Relaxed structures: Na3Pt10Si5

In Na3Pt10Si5, one Pt atom in 20 (site 1 of 3) was replaced by Ag or Au. All runs used one cell of 36 atoms, in which the atoms and the lattice relaxed.

Na3Pt10Si5 (R32), relaxed in r2SCAN (our DFT code):
{"group": "R32", "cell": {"a": 10.183, "c": 10.184}, "sites": [["Na", "9d", 0, 0.6403, 0], ["Pt", "3a", 0, 0, 0], ["Pt", "9e", 0, 0.2016, 0.5], ["Pt", "18f", 0.0317, 0.1851, 0.7765], ["Si", "6c", 0, 0, 0.3791], ["Si", "9d", 0, 0.2471, 0]]}

Na3Pt10Si5 (R32), relaxed in PBEsol (VASP):
{"group": "R32", "cell": {"a": 10.148, "c": 10.161}, "sites": [["Na", "9d", 0, 0.6418, 0], ["Pt", "3a", 0, 0, 0], ["Pt", "9e", 0, 0.2022, 0.5], ["Pt", "18f", 0.0307, 0.1839, 0.7773], ["Si", "6c", 0, 0, 0.3795], ["Si", "9d", 0, 0.2474, 0]]}

Na3Pt10Si5 (R32), relaxed in rVV10 (our DFT code):
{"group": "R32", "cell": {"a": 10.334, "c": 10.342}, "sites": [["Na", "9d", 0, 0.6389, 0], ["Pt", "3a", 0, 0, 0], ["Pt", "9e", 0, 0.2009, 0.5], ["Pt", "18f", 0.0325, 0.1855, 0.7763], ["Si", "6c", 0, 0, 0.3788], ["Si", "9d", 0, 0.2466, 0]]}

Na3Pt10Si5 (R32), relaxed in r2SCAN+SOC (our DFT code):
{"group": "R32", "cell": {"a": 10.177, "c": 10.167}, "sites": [["Na", "9d", 0, 0.6411, 0], ["Pt", "3a", 0, 0, 0], ["Pt", "9e", 0, 0.2019, 0.5], ["Pt", "18f", 0.0311, 0.1847, 0.7768], ["Si", "6c", 0, 0, 0.3793], ["Si", "9d", 0, 0.2472, 0]]}

Na3Pt10Si5 (R32), relaxed in HISS (our DFT code):
{"group": "R32", "cell": {"a": 10.152, "c": 10.128}, "sites": [["Na", "9d", 0, 0.6417, 0], ["Pt", "3a", 0, 0, 0], ["Pt", "9e", 0, 0.2006, 0.5], ["Pt", "18f", 0.0314, 0.1851, 0.777], ["Si", "6c", 0, 0, 0.3782], ["Si", "9d", 0, 0.2485, 0]]}

Na3Pt10Si5 (R32), relaxed in HSE06 (our DFT code):
{"group": "R32", "cell": {"a": 10.179, "c": 10.168}, "sites": [["Na", "9d", 0, 0.6414, 0], ["Pt", "3a", 0, 0, 0], ["Pt", "9e", 0, 0.2004, 0.5], ["Pt", "18f", 0.0312, 0.1851, 0.7769], ["Si", "6c", 0, 0, 0.3779], ["Si", "9d", 0, 0.248, 0]]}

Ag substituting for Pt (site 1 of 3) in Na3Pt10Si5 (R32), 1 in 20, relaxed in r2SCAN (our DFT code):
{"group": "R32", "cell": {"a": 10.26, "c": 20.293}, "sites": [["Ag", "3a", 0, 0, 0], ["Na", "9d", 0, 0.3576, 0], ["Na", "9e", 0, 0.3625, 0.5], ["Pt", "3b", 0, 0, 0.5], ["Pt", "18f", 0.0067, 0.803, 0.2482], ["Pt", "18f", 0.0282, 0.8482, 0.6121], ["Pt", "18f", 0.0313, 0.8431, 0.1093], ["Si", "6c", 0, 0, 0.1855], ["Si", "6c", 0, 0, 0.3081], ["Si", "9d", 0, 0.7375, 0], ["Si", "9e", 0, 0.7549, 0.5]]}

Ag substituting for Pt (site 1 of 3) in Na3Pt10Si5 (R32), 1 in 20, relaxed in PBEsol (VASP):
{"group": "R32", "cell": {"a": 10.214, "c": 20.259}, "sites": [["Ag", "3a", 0, 0, 0], ["Na", "9d", 0, 0.3563, 0], ["Na", "9e", 0, 0.3605, 0.5], ["Pt", "3b", 0, 0, 0.5], ["Pt", "18f", 0.0058, 0.8019, 0.2484], ["Pt", "18f", 0.0277, 0.8482, 0.6116], ["Pt", "18f", 0.0301, 0.8435, 0.1092], ["Si", "6c", 0, 0, 0.1861], ["Si", "6c", 0, 0, 0.3082], ["Si", "9d", 0, 0.7392, 0], ["Si", "9e", 0, 0.7543, 0.5]]}

Ag substituting for Pt (site 1 of 3) in Na3Pt10Si5 (R32), 1 in 20, relaxed in rVV10 (our DFT code):
{"group": "R32", "cell": {"a": 10.408, "c": 20.607}, "sites": [["Ag", "3a", 0, 0, 0], ["Na", "9d", 0, 0.359, 0], ["Na", "9e", 0, 0.3639, 0.5], ["Pt", "3b", 0, 0, 0.5], ["Pt", "18f", 0.0065, 0.8035, 0.2482], ["Pt", "18f", 0.029, 0.8484, 0.6122], ["Pt", "18f", 0.032, 0.8437, 0.1094], ["Si", "6c", 0, 0, 0.1854], ["Si", "6c", 0, 0, 0.3083], ["Si", "9d", 0, 0.7386, 0], ["Si", "9e", 0, 0.7553, 0.5]]}

Ag substituting for Pt (site 1 of 3) in Na3Pt10Si5 (R32), 1 in 20, relaxed in r2SCAN+SOC (our DFT code):
{"group": "R32", "cell": {"a": 10.258, "c": 20.249}, "sites": [["Ag", "3a", 0, 0, 0], ["Na", "9d", 0, 0.3567, 0], ["Na", "9e", 0, 0.362, 0.5], ["Pt", "3b", 0, 0, 0.5], ["Pt", "18f", 0.0067, 0.8027, 0.2483], ["Pt", "18f", 0.0275, 0.8481, 0.612], ["Pt", "18f", 0.031, 0.8428, 0.1093], ["Si", "6c", 0, 0, 0.1855], ["Si", "6c", 0, 0, 0.3079], ["Si", "9d", 0, 0.7376, 0], ["Si", "9e", 0, 0.7548, 0.5]]}

Ag substituting for Pt (site 1 of 3) in Na3Pt10Si5 (R32), 1 in 20, relaxed in HISS (our DFT code):
{"group": "R32", "cell": {"a": 10.231, "c": 20.199}, "sites": [["Ag", "3a", 0, 0, 0], ["Na", "9d", 0, 0.3567, 0], ["Na", "9e", 0, 0.3608, 0.5], ["Pt", "3b", 0, 0, 0.5], ["Pt", "18f", 0.0064, 0.8038, 0.2485], ["Pt", "18f", 0.028, 0.8476, 0.6117], ["Pt", "18f", 0.0306, 0.8424, 0.1094], ["Si", "6c", 0, 0, 0.1854], ["Si", "6c", 0, 0, 0.3089], ["Si", "9d", 0, 0.7358, 0], ["Si", "9e", 0, 0.7538, 0.5]]}

Ag substituting for Pt (site 1 of 3) in Na3Pt10Si5 (R32), 1 in 20, relaxed in HSE06 (our DFT code):
{"group": "R32", "cell": {"a": 10.256, "c": 20.273}, "sites": [["Ag", "3a", 0, 0, 0], ["Na", "9d", 0, 0.357, 0], ["Na", "9e", 0, 0.361, 0.5], ["Pt", "3b", 0, 0, 0.5], ["Pt", "18f", 0.0062, 0.8038, 0.2484], ["Pt", "18f", 0.0279, 0.8476, 0.6118], ["Pt", "18f", 0.0305, 0.8424, 0.1094], ["Si", "6c", 0, 0, 0.1852], ["Si", "6c", 0, 0, 0.309], ["Si", "9d", 0, 0.7363, 0], ["Si", "9e", 0, 0.7541, 0.5]]}

Au substituting for Pt (site 1 of 3) in Na3Pt10Si5 (R32), 1 in 20, relaxed in r2SCAN (our DFT code):
{"group": "R32", "cell": {"a": 10.247, "c": 20.309}, "sites": [["Au", "3a", 0, 0, 0], ["Na", "9d", 0, 0.3587, 0], ["Na", "9e", 0, 0.362, 0.5], ["Pt", "3b", 0, 0, 0.5], ["Pt", "18f", 0.0046, 0.8016, 0.2487], ["Pt", "18f", 0.0294, 0.8481, 0.612], ["Pt", "18f", 0.0321, 0.844, 0.1102], ["Si", "6c", 0, 0, 0.1867], ["Si", "6c", 0, 0, 0.3087], ["Si", "9d", 0, 0.7406, 0], ["Si", "9e", 0, 0.7546, 0.5]]}

Au substituting for Pt (site 1 of 3) in Na3Pt10Si5 (R32), 1 in 20, relaxed in PBEsol (VASP):
{"group": "R32", "cell": {"a": 10.207, "c": 20.267}, "sites": [["Au", "3a", 0, 0, 0], ["Na", "9d", 0, 0.3573, 0], ["Na", "9e", 0, 0.3603, 0.5], ["Pt", "3b", 0, 0, 0.5], ["Pt", "18f", 0.0043, 0.8007, 0.2488], ["Pt", "18f", 0.0287, 0.8481, 0.6116], ["Pt", "18f", 0.0309, 0.8442, 0.11], ["Si", "6c", 0, 0, 0.187], ["Si", "6c", 0, 0, 0.3086], ["Si", "9d", 0, 0.7415, 0], ["Si", "9e", 0, 0.7542, 0.5]]}

Au substituting for Pt (site 1 of 3) in Na3Pt10Si5 (R32), 1 in 20, relaxed in rVV10 (our DFT code):
{"group": "R32", "cell": {"a": 10.4, "c": 20.621}, "sites": [["Au", "3a", 0, 0, 0], ["Na", "9d", 0, 0.3599, 0], ["Na", "9e", 0, 0.3636, 0.5], ["Pt", "3b", 0, 0, 0.5], ["Pt", "18f", 0.0048, 0.8024, 0.2486], ["Pt", "18f", 0.0301, 0.8483, 0.6122], ["Pt", "18f", 0.0329, 0.8443, 0.1103], ["Si", "6c", 0, 0, 0.1864], ["Si", "6c", 0, 0, 0.3087], ["Si", "9d", 0, 0.741, 0], ["Si", "9e", 0, 0.7551, 0.5]]}

Au substituting for Pt (site 1 of 3) in Na3Pt10Si5 (R32), 1 in 20, relaxed in r2SCAN+SOC (our DFT code):
{"group": "R32", "cell": {"a": 10.242, "c": 20.265}, "sites": [["Au", "3a", 0, 0, 0], ["Na", "9d", 0, 0.3579, 0], ["Na", "9e", 0, 0.3613, 0.5], ["Pt", "3b", 0, 0, 0.5], ["Pt", "18f", 0.0045, 0.8012, 0.2487], ["Pt", "18f", 0.0289, 0.8479, 0.6119], ["Pt", "18f", 0.0317, 0.8439, 0.1102], ["Si", "6c", 0, 0, 0.1868], ["Si", "6c", 0, 0, 0.3085], ["Si", "9d", 0, 0.741, 0], ["Si", "9e", 0, 0.7544, 0.5]]}

Au substituting for Pt (site 1 of 3) in Na3Pt10Si5 (R32), 1 in 20, relaxed in HISS (our DFT code):
{"group": "R32", "cell": {"a": 10.218, "c": 20.207}, "sites": [["Au", "3a", 0, 0, 0], ["Na", "9d", 0, 0.3575, 0], ["Na", "9e", 0, 0.3604, 0.5], ["Pt", "3b", 0, 0, 0.5], ["Pt", "18f", 0.0046, 0.8024, 0.2488], ["Pt", "18f", 0.0291, 0.8475, 0.6117], ["Pt", "18f", 0.0314, 0.8436, 0.1101], ["Si", "6c", 0, 0, 0.1864], ["Si", "6c", 0, 0, 0.3093], ["Si", "9d", 0, 0.7387, 0], ["Si", "9e", 0, 0.7533, 0.5]]}

Au substituting for Pt (site 1 of 3) in Na3Pt10Si5 (R32), 1 in 20, relaxed in HSE06 (our DFT code):
{"group": "R32", "cell": {"a": 10.244, "c": 20.283}, "sites": [["Au", "3a", 0, 0, 0], ["Na", "9d", 0, 0.3578, 0], ["Na", "9e", 0, 0.3606, 0.5], ["Pt", "3b", 0, 0, 0.5], ["Pt", "18f", 0.0045, 0.8025, 0.2488], ["Pt", "18f", 0.0291, 0.8475, 0.6118], ["Pt", "18f", 0.0313, 0.8435, 0.1101], ["Si", "6c", 0, 0, 0.1863], ["Si", "6c", 0, 0, 0.3094], ["Si", "9d", 0, 0.7392, 0], ["Si", "9e", 0, 0.7537, 0.5]]}
